Relaxed structures: MgRuNiGa

Films of MgRuNiGa with (110) faces were cut to different thicknesses. Each has the bulk's composition, and bare surfaces. The in-plane lattice was held at the bulk's, and all atoms relaxed.

The (110) surface of MgRuNiGa (F-43m), 4.2 Å film, relaxed in r2SCAN:
8
Lattice="5.9595 0 0 0 4.214 0 0 0 15.102" pbc="T T F"
Mg 2.917 2.107 5.959
Ga 0.037 2.107 6.374
Ni 4.66 0 6.806
Ru 1.325 0 6.89
Ru 4.305 2.107 8.212
Ni 1.681 2.107 8.296
Ga 3.016 0 8.728
Mg 5.897 0 9.143

The (110) surface of MgRuNiGa (F-43m), 4.2 Å film, relaxed in PBEsol:
8
Lattice="5.9452 0 0 0 4.2039 0 0 0 15.102" pbc="T T F"
Mg 2.919 2.102 5.954
Ga 0.032 2.102 6.378
Ni 4.649 0 6.819
Ru 1.318 0 6.887
Ru 4.291 2.102 8.215
Ni 1.676 2.102 8.283
Ga 3.004 0 8.724
Mg 5.892 0 9.148

The (110) surface of MgRuNiGa (F-43m), 4.2 Å film, relaxed in r2SCAN+rVV10:
8
Lattice="5.9409 0 0 0 4.2009 0 0 0 15.102" pbc="T T F"
Mg 2.911 2.1 5.949
Ga 0.035 2.1 6.364
Ni 4.643 0 6.809
Ru 1.323 0 6.894
Ru 4.294 2.1 8.208
Ni 1.672 2.1 8.293
Ga 3.006 0 8.738
Mg 5.881 0 9.153

The (110) surface of MgRuNiGa (F-43m), 6.3 Å film, relaxed in r2SCAN:
12
Lattice="5.9595 0 0 0 4.214 0 0 0 17.2039" pbc="T T F"
Mg 3.018 2.107 6.166
Ru 1.441 0 6.57
Ga 0.001 2.107 6.552
Ni 4.519 0 6.684
Mg 0.022 0 8.602
Ga 2.917 0 8.602
Ni 1.556 2.107 8.602
Ru 4.363 2.107 8.602
Ni 4.519 0 10.52
Ru 1.441 0 10.634
Ga 0.001 2.107 10.651
Mg 3.018 2.107 11.038

The (110) surface of MgRuNiGa (F-43m), 6.3 Å film, relaxed in PBEsol:
12
Lattice="5.9452 0 0 0 4.2039 0 0 0 17.2039" pbc="T T F"
Mg 3.015 2.102 6.135
Ru 1.44 0 6.574
Ga 0.005 2.102 6.565
Ni 4.503 0 6.694
Mg 0.021 0 8.602
Ga 2.906 0 8.602
Ni 1.563 2.102 8.602
Ru 4.337 2.102 8.602
Ni 4.503 0 10.51
Ru 1.44 0 10.63
Ga 0.005 2.102 10.639
Mg 3.015 2.102 11.069

The (110) surface of MgRuNiGa (F-43m), 6.3 Å film, relaxed in r2SCAN+rVV10:
12
Lattice="5.9409 0 0 0 4.2009 0 0 0 17.2039" pbc="T T F"
Mg 3.011 2.1 6.152
Ru 1.438 0 6.575
Ga 0 2.1 6.555
Ni 4.505 0 6.687
Mg 0.021 0 8.602
Ga 2.909 0 8.602
Ni 1.552 2.1 8.602
Ru 4.346 2.1 8.602
Ni 4.505 0 10.517
Ru 1.438 0 10.628
Ga 0 2.1 10.649
Mg 3.011 2.1 11.052

The (110) surface of MgRuNiGa (F-43m), 8.4 Å film, relaxed in r2SCAN:
16
Lattice="5.9595 0 0 0 4.214 0 0 0 19.3059" pbc="T T F"
Mg 2.999 2.107 6.103
Ga 0.038 2.107 6.458
Ru 1.425 0 6.63
Ni 4.562 0 6.706
Ru 4.413 2.107 8.441
Ni 1.501 2.107 8.531
Mg 0.008 0 8.737
Ga 2.934 0 8.656
Mg 2.988 2.107 10.569
Ga 5.913 2.107 10.65
Ni 4.48 0 10.775
Ru 1.433 0 10.865
Ni 1.582 2.107 12.6
Ru 4.405 2.107 12.675
Ga 3.018 0 12.848
Mg 0.019 0 13.203

The (110) surface of MgRuNiGa (F-43m), 8.4 Å film, relaxed in PBEsol:
16
Lattice="5.9452 0 0 0 4.2039 0 0 0 19.3059" pbc="T T F"
Mg 2.997 2.102 6.05
Ga 0.046 2.102 6.447
Ru 1.432 0 6.653
Ni 4.543 0 6.731
Ru 4.387 2.102 8.406
Ni 1.503 2.102 8.511
Ga 2.921 0 8.682
Mg 0.006 0 8.753
Mg 2.978 2.102 10.553
Ga 5.894 2.102 10.624
Ni 4.475 0 10.795
Ru 1.414 0 10.9
Ni 1.571 2.102 12.575
Ru 4.405 2.102 12.653
Ga 3.019 0 12.859
Mg 0.025 0 13.256

The (110) surface of MgRuNiGa (F-43m), 8.4 Å film, relaxed in r2SCAN+rVV10:
16
Lattice="5.9409 0 0 0 4.2009 0 0 0 19.3059" pbc="T T F"
Mg 2.996 2.1 6.085
Ga 0.038 2.1 6.461
Ru 1.428 0 6.641
Ni 4.543 0 6.713
Ru 4.394 2.1 8.441
Ni 1.495 2.1 8.534
Mg 0.006 0 8.738
Ga 2.923 0 8.666
Mg 2.976 2.1 10.568
Ga 5.893 2.1 10.64
Ni 4.465 0 10.772
Ru 1.424 0 10.865
Ni 1.573 2.1 12.593
Ru 4.398 2.1 12.665
Ga 3.008 0 12.845
Mg 0.025 0 13.221

The (110) surface of MgRuNiGa (F-43m), 10.5 Å film, relaxed in r2SCAN:
20
Lattice="5.9595 0 0 0 4.214 0 0 0 21.4078" pbc="T T F"
Mg 3.004 2.107 6.154
Ga 0.024 2.107 6.503
Ru 1.412 0 6.599
Ni 4.572 0 6.674
Ru 4.411 2.107 8.515
Ga 2.953 0 8.58
Ni 1.517 2.107 8.576
Mg 5.955 0 8.698
Ru 1.52 0 10.704
Ni 4.428 0 10.704
Mg 2.998 2.107 10.704
Ga 5.931 2.107 10.704
Mg 5.955 0 12.71
Ga 2.953 0 12.828
Ni 1.517 2.107 12.832
Ru 4.411 2.107 12.893
Ni 4.572 0 14.733
Ru 1.412 0 14.809
Ga 0.024 2.107 14.904
Mg 3.004 2.107 15.254

The (110) surface of MgRuNiGa (F-43m), 10.5 Å film, relaxed in PBEsol:
20
Lattice="5.9452 0 0 0 4.2039 0 0 0 21.4078" pbc="T T F"
Mg 3.001 2.102 6.121
Ga 0.026 2.102 6.505
Ru 1.41 0 6.616
Ni 4.558 0 6.694
Ru 4.392 2.102 8.504
Ga 2.946 0 8.589
Ni 1.52 2.102 8.575
Mg 5.938 0 8.709
Ru 1.517 0 10.704
Ni 4.415 0 10.704
Mg 2.994 2.102 10.704
Ga 5.914 2.102 10.704
Mg 5.938 0 12.699
Ga 2.946 0 12.818
Ni 1.52 2.102 12.833
Ru 4.392 2.102 12.904
Ni 4.558 0 14.714
Ru 1.41 0 14.791
Ga 0.026 2.102 14.903
Mg 3.001 2.102 15.286

The (110) surface of MgRuNiGa (F-43m), 10.5 Å film, relaxed in r2SCAN+rVV10:
20
Lattice="5.9409 0 0 0 4.2009 0 0 0 21.4078" pbc="T T F"
Mg 2.999 2.1 6.145
Ga 0.023 2.1 6.51
Ru 1.412 0 6.611
Ni 4.555 0 6.684
Ru 4.396 2.1 8.52
Ga 2.944 0 8.589
Ni 1.512 2.1 8.581
Mg 5.935 0 8.703
Ru 1.513 0 10.704
Ni 4.414 0 10.704
Mg 2.988 2.1 10.704
Ga 5.911 2.1 10.704
Mg 5.935 0 12.705
Ga 2.944 0 12.819
Ni 1.512 2.1 12.827
Ru 4.396 2.1 12.888
Ni 4.555 0 14.724
Ru 1.412 0 14.797
Ga 0.023 2.1 14.898
Mg 2.999 2.1 15.263
